Relaxed structures: Pb2CdSe3

Films of Pb2CdSe3 with (10-10) faces were cut to different thicknesses. Each has the bulk's composition, and bare surfaces. Indices refer to the conventional cell of the ordered crystal (P-3m1). The in-plane lattice was held at the bulk's, and all atoms relaxed.

The (10-10) surface of Pb2CdSe3 (P-3m1), 3.6 Å film, relaxed in HSE06:
6
Lattice="4.2559 0 0 0 10.3884 0 0 0 15.432" pbc="T T F"
Pb 0 6.7 6.493
Se 0 1.686 7.206
Cd 2.128 0 7.716
Se 2.128 5.194 7.716
Se 0 8.702 8.226
Pb 0 3.689 8.939

The (10-10) surface of Pb2CdSe3 (P-3m1), 3.6 Å film, relaxed in PBEsol:
6
Lattice="4.2099 0 0 0 10.2609 0 0 0 15.432" pbc="T T F"
Pb 0 6.661 6.538
Se 0 1.646 7.103
Cd 2.105 0 7.716
Se 2.105 5.13 7.716
Se 0 8.615 8.329
Pb 0 3.6 8.894

The (10-10) surface of Pb2CdSe3 (P-3m1), 3.6 Å film, relaxed in r2SCAN:
6
Lattice="4.2509 0 0 0 10.4196 0 0 0 15.432" pbc="T T F"
Pb 0 6.736 6.507
Se 0 1.687 7.173
Cd 2.125 0 7.716
Se 2.125 5.21 7.716
Se 0 8.733 8.259
Pb 0 3.683 8.925

The (10-10) surface of Pb2CdSe3 (P-3m1), 7.3 Å film, relaxed in HSE06:
12
Lattice="4.2559 0 0 0 10.3884 0 0 0 19.0799" pbc="T T F"
Se 0 1.266 6.607
Pb 0 6.903 6.611
Se 2.128 5.333 7.513
Cd 2.128 0.257 7.762
Pb 0 3.239 8.683
Se 0 8.668 8.867
Se 2.128 1.721 10.213
Pb 2.128 7.15 10.397
Cd 0 10.131 11.318
Se 0 5.056 11.567
Pb 2.128 3.486 12.469
Se 2.128 9.123 12.473

The (10-10) surface of Pb2CdSe3 (P-3m1), 7.3 Å film, relaxed in PBEsol:
12
Lattice="4.2099 0 0 0 10.2609 0 0 0 19.0799" pbc="T T F"
Se 0 1.206 6.595
Pb 0 6.833 6.671
Se 2.105 5.266 7.625
Cd 2.105 0.19 7.77
Pb 0 3.187 8.668
Se 0 8.608 8.89
Se 2.105 1.653 10.19
Pb 2.105 7.074 10.412
Cd 0 10.071 11.31
Se 0 4.995 11.455
Pb 2.105 3.428 12.409
Se 2.105 9.054 12.485

The (10-10) surface of Pb2CdSe3 (P-3m1), 7.3 Å film, relaxed in r2SCAN:
12
Lattice="4.2509 0 0 0 10.4196 0 0 0 19.0799" pbc="T T F"
Se 0 1.243 6.597
Pb 0 6.948 6.615
Se 2.125 5.366 7.526
Cd 2.125 0.218 7.768
Pb 0 3.245 8.653
Se 0 8.7 8.886
Se 2.125 1.72 10.194
Pb 2.125 7.175 10.427
Cd 0 10.202 11.312
Se 0 5.054 11.554
Pb 2.125 3.471 12.465
Se 2.125 9.177 12.483

The (10-10) surface of Pb2CdSe3 (P-3m1), 10.9 Å film, relaxed in HSE06:
18
Lattice="4.2559 0 0 0 10.3884 0 0 0 22.7278" pbc="T T F"
Se 0 1.298 6.557
Pb 0 6.887 6.627
Se 2.128 5.228 7.514
Cd 2.128 0.208 7.729
Pb 0 3.15 8.673
Se 0 8.677 8.766
Pb 2.128 6.875 10.137
Se 2.128 1.487 10.236
Cd 0 0 11.364
Se 0 5.194 11.364
Se 2.128 8.902 12.491
Pb 2.128 3.514 12.591
Se 0 1.711 13.962
Pb 0 7.238 14.055
Cd 2.128 10.181 14.999
Se 2.128 5.161 15.214
Pb 0 3.501 16.101
Se 0 9.09 16.17

The (10-10) surface of Pb2CdSe3 (P-3m1), 10.9 Å film, relaxed in PBEsol:
18
Lattice="4.2099 0 0 0 10.2609 0 0 0 22.7278" pbc="T T F"
Se 0 1.29 6.597
Pb 0 6.847 6.692
Se 2.105 5.152 7.54
Cd 2.105 0.211 7.773
Pb 0 3.146 8.733
Se 0 8.627 8.843
Pb 2.105 6.809 10.145
Se 2.105 1.483 10.256
Cd 0 0 11.364
Se 0 5.13 11.364
Se 2.105 8.777 12.472
Pb 2.105 3.452 12.583
Se 0 1.634 13.884
Pb 0 7.115 13.994
Cd 2.105 10.05 14.955
Se 2.105 5.109 15.188
Pb 0 3.414 16.035
Se 0 8.971 16.131

The (10-10) surface of Pb2CdSe3 (P-3m1), 10.9 Å film, relaxed in r2SCAN:
18
Lattice="4.2509 0 0 0 10.4196 0 0 0 22.7278" pbc="T T F"
Se 0 1.292 6.553
Pb 0 6.946 6.629
Se 2.125 5.267 7.502
Cd 2.125 0.19 7.741
Pb 0 3.161 8.661
Se 0 8.724 8.798
Pb 2.125 6.899 10.147
Se 2.125 1.502 10.233
Cd 0 0 11.364
Se 0 5.21 11.364
Se 2.125 8.918 12.495
Pb 2.125 3.521 12.581
Se 0 1.696 13.93
Pb 0 7.259 14.067
Cd 2.125 10.23 14.987
Se 2.125 5.153 15.226
Pb 0 3.474 16.098
Se 0 9.128 16.174

The (10-10) surface of Pb2CdSe3 (P-3m1), 14.6 Å film, relaxed in HSE06:
24
Lattice="4.2559 0 0 0 10.3884 0 0 0 26.3757" pbc="T T F"
Se 0 1.227 6.503
Pb 0 6.717 6.489
Se 2.128 5.125 7.492
Cd 2.128 0.139 7.681
Pb 0 3.027 8.635
Se 0 8.534 8.595
Pb 2.128 6.895 9.995
Se 2.128 1.418 10.166
Se 0 5.132 11.348
Cd 0 0.071 11.546
Se 2.128 8.853 12.434
Pb 2.128 3.484 12.617
Pb 0 6.905 13.759
Se 0 1.536 13.942
Cd 2.128 10.317 14.83
Se 2.128 5.256 15.028
Se 0 8.971 16.21
Pb 0 3.494 16.38
Pb 2.128 7.361 17.741
Se 2.128 1.855 17.781
Cd 0 10.25 18.695
Se 0 5.264 18.883
Pb 2.128 3.672 19.887
Se 2.128 9.162 19.873

The (10-10) surface of Pb2CdSe3 (P-3m1), 14.6 Å film, relaxed in PBEsol:
24
Lattice="4.2099 0 0 0 10.2609 0 0 0 26.3757" pbc="T T F"
Se 0 1.203 6.573
Pb 0 6.811 6.678
Se 2.105 5.139 7.562
Cd 2.105 0.155 7.784
Pb 0 3.056 8.697
Se 0 8.577 8.852
Pb 2.105 6.823 10.123
Se 2.105 1.467 10.227
Se 0 5.033 11.333
Cd 0 0.009 11.467
Se 2.105 8.766 12.491
Pb 2.105 3.41 12.633
Pb 0 6.851 13.743
Se 0 1.495 13.884
Cd 2.105 10.252 14.909
Se 2.105 5.227 15.043
Se 0 8.794 16.149
Pb 0 3.438 16.252
Se 2.105 1.684 17.524
Pb 2.105 7.205 17.679
Cd 0 10.106 18.591
Se 0 5.122 18.814
Pb 2.105 3.45 19.698
Se 2.105 9.058 19.802

The (10-10) surface of Pb2CdSe3 (P-3m1), 14.6 Å film, relaxed in r2SCAN:
24
Lattice="4.2509 0 0 0 10.4196 0 0 0 26.3757" pbc="T T F"
Se 0 1.219 6.505
Pb 0 6.868 6.549
Se 2.125 5.226 7.483
Cd 2.125 0.14 7.713
Pb 0 3.063 8.618
Se 0 8.642 8.725
Pb 2.125 6.925 10.055
Se 2.125 1.473 10.17
Se 0 5.135 11.342
Cd 0 0.036 11.494
Se 2.125 8.896 12.459
Pb 2.125 3.48 12.612
Pb 0 6.94 13.764
Se 0 1.523 13.917
Cd 2.125 10.383 14.882
Se 2.125 5.285 15.033
Se 0 8.947 16.205
Pb 0 3.495 16.321
Se 2.125 1.778 17.65
Pb 2.125 7.357 17.758
Cd 0 10.28 18.663
Se 0 5.194 18.893
Pb 2.125 3.552 19.827
Se 2.125 9.2 19.871
